Crystal record: Hf2Ta2Mo5Cr3 (P63/mmc)

The starting structure is that of HfMo2 (P63/mmc), with the Mo on one of its sites replaced by Cr, and the Hf on one of its sites replaced by Ta.

VASP relaxed the atoms and the lattice in PBE, with PBE PAW potentials (Cr_pv, Mo_pv, Hf_pv, Ta_pv), a 520 eV cutoff, Gaussian smearing of 0.1 eV and 6×6×2 k-points along the computed cell's own vectors. The spins are collinear and spin–orbit coupling is left out, so no moment has an orbital part. An atom's moment is the part within a sphere round it, so the atoms' moments needn't add up to the cell's.

Computing times, on virtual CPUs of a shared server
Method | k-points | Work | Runs | Total CPU time
PBE (VASP) | 6×6×2 | 1 cell of 24 atoms, relaxed | 4 | 7.2 h
A total includes any relaxation, mostly from another method's geometry, and further runs for band edges, spin states, other properties or references, whose cells and meshes can differ.

The PBE formation energy is against the pure elements, each relaxed by the same method, and has no fitted corrections. In a test on known compounds, such values lay typically 0.05 eV per atom from measured enthalpies, and over 0.18 in one case of ten. It doesn't show whether the crystal is stable against other compounds.

The crystal is hexagonal (P63/mmc). Its 24-atom cell in JSON:
{"lattice_angstrom": [[5.1947, 0.0, 0.0], [-2.5973, 4.4987, 0.0], [0.0, 0.0, 16.847]], "species": ["Cr", "Cr", "Cr", "Cr", "Cr", "Cr", "Mo", "Mo", "Mo", "Mo", "Mo", "Mo", "Mo", "Mo", "Mo", "Mo", "Hf", "Hf", "Hf", "Hf", "Ta", "Ta", "Ta", "Ta"], "fractional": [[0.5, 0.0, 0.0], [0.0, 0.5, 0.0], [0.5, 0.5, 0.0], [0.5, 0.0, 0.5], [0.0, 0.5, 0.5], [0.5, 0.5, 0.5], [0.6667, 0.3333, 0.884], [0.3333, 0.6667, 0.116], [0.3333, 0.6667, 0.384], [0.6667, 0.3333, 0.616], [0.8352, 0.6705, 0.75], [0.3295, 0.1648, 0.75], [0.8352, 0.1648, 0.75], [0.1648, 0.3295, 0.25], [0.6705, 0.8352, 0.25], [0.1648, 0.8352, 0.25], [0.0, 0.0, 0.9091], [0.0, 0.0, 0.0909], [0.0, 0.0, 0.4091], [0.0, 0.0, 0.5909], [0.6667, 0.3333, 0.1519], [0.3333, 0.6667, 0.8481], [0.3333, 0.6667, 0.6519], [0.6667, 0.3333, 0.3481]]}

Spin moments in μB, in the same order of atoms:
PBE: 0.00 0.00 0.00 0.00 0.00 0.00 0.00 0.00 0.00 0.00 0.00 0.00 0.00 0.00 0.00 0.00 0.00 0.00 0.00 0.00 0.00 0.00 0.00 0.00

Property | Method and value
Net spin moment of the 24-atom cell | PBE gives 0.00 μB
Formation energy | PBE gives −0.057 eV/atom
Volume | PBE gives 16.40 Å³ per atom

In PBE the state given has no atom with a moment of 0.1 μB or more, and no gap or one of under 0.1 eV. Its spins started with sizes of 3 μB on Cr. The crystal was first relaxed from a start with parallel spins, and two other patterns of signs were then tried at that geometry. Both ended with much the same moments as the first. An order that wasn't tried may lie lower. The relaxation kept the symmetry of the atoms and their starting spins. Any distortions of under 0.02 Å were then averaged out.